Relaxed structures: SnGe2SiO8

A uniaxial stress strained SnGe2SiO8 along [100]. Positive strain is tensile. Indices refer to the conventional cell of the ordered crystal (Cmmm). The atoms and the rest of the lattice relaxed, so that the only stress is the imposed one.

SnGe2SiO8 (Cmmm), relaxed in LDA (SIESTA):
{"group": "Cmmm", "cell": {"a": 6.188, "b": 6.298, "c": 5.873}, "sites": [["Ge", "4l", 0, 0.5, 0.2616], ["O", "4i", 0, 0.3194, 0], ["O", "4j", 0, 0.2959, 0.5], ["O", "8o", 0.1939, 0, 0.2787], ["Si", "2d", 0, 0, 0.5], ["Sn", "2a", 0, 0, 0]]}

SnGe2SiO8 (Cmmm), -0.5% uniaxial strain along [100], relaxed in PBEsol (VASP):
{"group": "Cmmm", "cell": {"a": 6.204, "b": 6.343, "c": 5.877}, "sites": [["Ge", "4l", 0, 0.5, 0.2613], ["O", "4i", 0, 0.3191, 0], ["O", "4j", 0, 0.2967, 0.5], ["O", "8o", 0.1947, 0, 0.2778], ["Si", "2d", 0, 0, 0.5], ["Sn", "2a", 0, 0, 0]]}

SnGe2SiO8 (Cmmm), -0.5% uniaxial strain along [100], relaxed in LDA (SIESTA):
{"group": "Cmmm", "cell": {"a": 6.156, "b": 6.294, "c": 5.884}, "sites": [["Ge", "4l", 0, 0.5, 0.2618], ["O", "4i", 0, 0.3194, 0], ["O", "4j", 0, 0.2956, 0.5], ["O", "8o", 0.194, 0, 0.2787], ["Si", "2d", 0, 0, 0.5], ["Sn", "2a", 0, 0, 0]]}

SnGe2SiO8 (Cmmm), -1% uniaxial strain along [100], relaxed in PBEsol (VASP):
{"group": "Cmmm", "cell": {"a": 6.173, "b": 6.339, "c": 5.888}, "sites": [["Ge", "4l", 0, 0.5, 0.2614], ["O", "4i", 0, 0.3191, 0], ["O", "4j", 0, 0.2963, 0.5], ["O", "8o", 0.1949, 0, 0.2779], ["Si", "2d", 0, 0, 0.5], ["Sn", "2a", 0, 0, 0]]}

SnGe2SiO8 (Cmmm), -1% uniaxial strain along [100], relaxed in LDA (SIESTA):
{"group": "Cmmm", "cell": {"a": 6.126, "b": 6.291, "c": 5.895}, "sites": [["Ge", "4l", 0, 0.5, 0.2619], ["O", "4i", 0, 0.3194, 0], ["O", "4j", 0, 0.2953, 0.5], ["O", "8o", 0.1941, 0, 0.2787], ["Si", "2d", 0, 0, 0.5], ["Sn", "2a", 0, 0, 0]]}

SnGe2SiO8 (Cmmm), -1.5% uniaxial strain along [100], relaxed in PBEsol (VASP):
{"group": "Cmmm", "cell": {"a": 6.142, "b": 6.335, "c": 5.899}, "sites": [["Ge", "4l", 0, 0.5, 0.2616], ["O", "4i", 0, 0.319, 0], ["O", "4j", 0, 0.296, 0.5], ["O", "8o", 0.195, 0, 0.2779], ["Si", "2d", 0, 0, 0.5], ["Sn", "2a", 0, 0, 0]]}

SnGe2SiO8 (Cmmm), -1.5% uniaxial strain along [100], relaxed in LDA (SIESTA):
{"group": "Cmmm", "cell": {"a": 6.095, "b": 6.287, "c": 5.907}, "sites": [["Ge", "4l", 0, 0.5, 0.2621], ["O", "4i", 0, 0.3194, 0], ["O", "4j", 0, 0.295, 0.5], ["O", "8o", 0.1942, 0, 0.2787], ["Si", "2d", 0, 0, 0.5], ["Sn", "2a", 0, 0, 0]]}

SnGe2SiO8 (Cmmm), -1.5% uniaxial strain along [100], other dimensions held, relaxed in PBEsol (VASP):
{"group": "Cmmm", "cell": {"a": 6.142, "b": 6.347, "c": 5.866}, "sites": [["Ge", "4l", 0, 0.5, 0.2614], ["O", "4i", 0, 0.3189, 0], ["O", "4j", 0, 0.2961, 0.5], ["O", "8o", 0.195, 0, 0.278], ["Si", "2d", 0, 0, 0.5], ["Sn", "2a", 0, 0, 0]]}

SnGe2SiO8 (Cmmm), -1.5% uniaxial strain along [100], other dimensions held, relaxed in LDA (SIESTA):
{"group": "Cmmm", "cell": {"a": 6.095, "b": 6.298, "c": 5.873}, "sites": [["Ge", "4l", 0, 0.5, 0.2619], ["O", "4i", 0, 0.3193, 0], ["O", "4j", 0, 0.2951, 0.5], ["O", "8o", 0.1943, 0, 0.2788], ["Si", "2d", 0, 0, 0.5], ["Sn", "2a", 0, 0, 0]]}
